HfZrTi2Ir2 (Imm2)

HfZrTi2Ir2 was derived from ZrTiIr (Imma) by making a 1 + 1 superlattice of Zr and Hf (001) planes ({001} on the underlying tetragonal axes).

How was it computed?
r2SCAN: meta-GGA DFT (VASP), gave the structure
PBEsol: plane-wave DFT (Quantum ESPRESSO), relaxed for itself
PET-OMat-S: machine-learned potential, relaxed for itself
GAM: plane-wave DFT (VASP), relaxed for itself

Computing times, on virtual CPUs of a shared Intel Xeon server
Method | k-points | One run
r2SCAN (VASP) | 10×10×10 | not given
r2SCAN (GPAW) | 10×10×10 | 6.6 min on 8 CPUs
PBEsol (Quantum ESPRESSO) | 10×10×10 | not given
GAM (VASP) | 10×10×10 | not given
PET-OMat-S | n/a | under 1 s on 1 CPU
PBEsol+DMFT (w2dynamics) | 8×8×8 | not given
One run is the wall time to compute the 6-atom cell from scratch, at fixed geometry with those k-points, plus any analysis of its bands, orbitals and charges, which differs between methods. DMFT's k-points and times are for primitive cells, which can have fewer atoms, and one run covers its bands and all the iterations of its loop.

GAM is a nonseparable gradient functional of the Minnesota family, made for molecules, including those with transition metals. The density of states is a broadened average over interpolated bands, and can be 20% or more from the value at the Fermi level itself.

What does the calculation predict?
Formation energy (eV/atom): r2SCAN gives −0.859, PBEsol gives −0.775, PET-OMat-S gives −0.770, GAM gives −0.644
Volume per atom (Å³): r2SCAN gives 17.34, PBEsol gives 16.92, PET-OMat-S gives 17.51, GAM gives 17.46
Bulk modulus (GPa): PET-OMat-S gives 172
Density of states within 0.4 eV of E_F (states/eV per atom): r2SCAN gives 0.68, PBEsol gives 0.77, GAM gives 0.79

It has no band gap in r2SCAN. Dynamical mean-field theory (PBEsol+DMFT in w2dynamics; U = 3.7 eV and J = 0.57 eV on Ti d) describes the paramagnet at 600 K. Such results depend on U and J. The paramagnet is a Fermi liquid. It has a mass enhancement of 1.1 and no large unscreened d moment.

What is known of its stability?
At 0 K, PET-OMat-S finds no imaginary vibration in a supercell of 48 atoms.

Where are the atoms?
The crystal is orthorhombic (Imm2). Its primitive cell in POSCAR format:
HfZrTi2Ir2
1.0
-2.6728 -2.7451 3.5452
2.6728 -2.7451 3.5452
-2.6728 2.7451 3.5452
Ti Hf Zr Ir
2 1 1 2
Direct
0.4995 0.0008 0.0003
0.0005 0.4998 0.0003
0.25 0.6327 0.3827
0.75 0.3685 0.6185
0 0.9991 0.9991
0.5 0.9991 0.4991